Orthorhombic HfZr3TiN5 from first principles

HfZr3TiN5 was built from HfZr4N5 (Immm; itself made from ZrN by substitution) by replacing 25% of the Zr by Ti in an ordered pattern.

How was it computed?
Structure relaxed by PBEsol in the program VASP. Relaxed separately: the machine-learned potential PET-MAD-S 1.6.

Computing times, on virtual CPUs of a shared server
Method | k-points | One run
PBEsol (VASP) | 10×10×10 | 2.9 min on 6 CPUs
r2SCAN+rVV10 (VASP) | 10×10×10 | 5.2 min on 8 CPUs
PET-MAD-S 1.6 | n/a | under 1 s on 1 CPU
One run is the wall time to compute the 10-atom cell from scratch, at fixed geometry with those k-points, plus any analysis of its bands, orbitals and charges, which differs between methods.

The density of states is a broadened average over interpolated bands, and can be 20% or more from the value at the Fermi level itself.

What does the calculation predict?
Formation energy (eV/atom): PBEsol gives −1.942, PET-MAD-S 1.6 gives −1.945
Volume per atom (Å³): PBEsol gives 11.26, PET-MAD-S 1.6 gives 11.58
Bulk modulus (GPa): PET-MAD-S 1.6 gives 217
Density of states within 0.4 eV of E_F (states/eV per atom): PBEsol gives 0.35

It has no band gap in PBEsol, and the states at the Fermi level are mainly Zr d and Ti d.

What is known of its stability?
At 0 K, PET-MAD-S 1.6 finds no imaginary vibration in a supercell of 80 atoms. Its PBEsol energy of mixing from HfZr4N5 and HfTi4N5 in the Immm structure is +24 meV/atom.

Where are the atoms?
The crystal is orthorhombic (Imm2). Its primitive cell in extended XYZ format, in Å:
10
Lattice="-3.163 0 0 0 4.4877 0 1.5815 -2.2438 -7.9349" pbc="T T T"
N -1.581 2.244 -6.387
N 0 0 -4.847
N -1.581 2.244 -3.182
N 0 0 -1.541
N 0 0 -7.851
Ti -1.581 0 -6.339
Zr 0 2.244 -4.8
Zr -1.581 0 -3.2
Zr 0 2.244 -1.564
Hf 0 2.244 -7.898